Np2TaRh9 (P-3m1)

This crystal was built from NpRh3 (Pm-3m) by replacing 33.3% of the Np by Ta in an ordered pattern.

How was it computed?
We optimised the atoms and lattice with plane-wave PBEsol, keeping the symmetry. For comparison we relaxed it with the hybrid HSE06.

Computing times, on virtual CPUs of a shared AMD EPYC server
Method | k-points | One run
PBEsol | 6×6×5 | 1.8 min on 2 CPUs
r2SCAN | 6×6×5 | 2.7 min on 2 CPUs
HSE06 | 6×6×5 | 7.1 min on 16 CPUs
HISS | 6×6×5 | 14 min on 16 CPUs
One run is the wall time to compute the 12-atom cell from scratch, at fixed geometry with those k-points, plus any analysis of its bands, orbitals and charges, which differs between methods.

In compounds of U, Np and Pu the orbital moment opposes the spin and is usually the larger, so a spin moment doesn't compare with a measured moment. Several 5f metals to which DFT gives moments, such as δ-Pu and UAl2, really have no magnetic order. Spin-orbit coupling is strong in a 5f shell, and a method leaves it out unless its name or settings say otherwise. PBEsol: Without a Hubbard U, the 5f levels lie too near the Fermi level, and PBEsol's volumes for magnetic 5f compounds are typically 4 to 5% below the measured ones. HSE06: A partly filled 5f shell can settle in one of several states, which need not be the lowest, nor the same in every cell. HSE06 tends to make a metal's bands too wide and its moments too large, so a GGA is often nearer to measurement. Bulk Np2TaRh9 was computed with parallel spins. At its relaxed geometry under PBEsol, the lower of two antiparallel starts ends about 20 meV per magnetic atom higher, and no other order was tried.

Where are the atoms?
The crystal is trigonal (P-3m1). Its primitive cell in extended XYZ format, in Å:
12
Lattice="3.9146 0 3.9146 0 3.9146 3.9146 -3.9291 -3.9291 3.9291" pbc="T T T"
Rh 1.957 0 1.957
Rh 1.97 0.001 5.86
Rh -1.984 -0.015 5.899
Rh 0 1.957 1.957
Rh 0.001 1.97 5.86
Rh -0.015 -1.984 5.899
Rh -1.984 -1.984 3.93
Rh 1.957 1.957 3.915
Rh 1.97 1.97 7.828
Ta 0 0 0
Np 0.008 0.008 3.906
Np -0.023 -0.023 7.852

What does the calculation predict?
Property | Method and value
Formation energy (eV/atom) | PBEsol gives −0.405
Spin moment per atom (μB) | PBEsol gives 0.23, HSE06 gives 0.49
Volume per atom (Å³) | PBEsol gives 15.05
Bulk modulus (GPa) | PBEsol gives 249

It has no band gap in PBEsol, and the states at the Fermi level are mainly Np f and Rh d. It has none in HSE06 either.

What is known of its stability?
At 0 K, PBEsol finds no imaginary vibration at the zone centre. Its PBEsol energy of mixing from NpRh3 and TaRh3 in the Pm-3m structure is +13 meV/atom.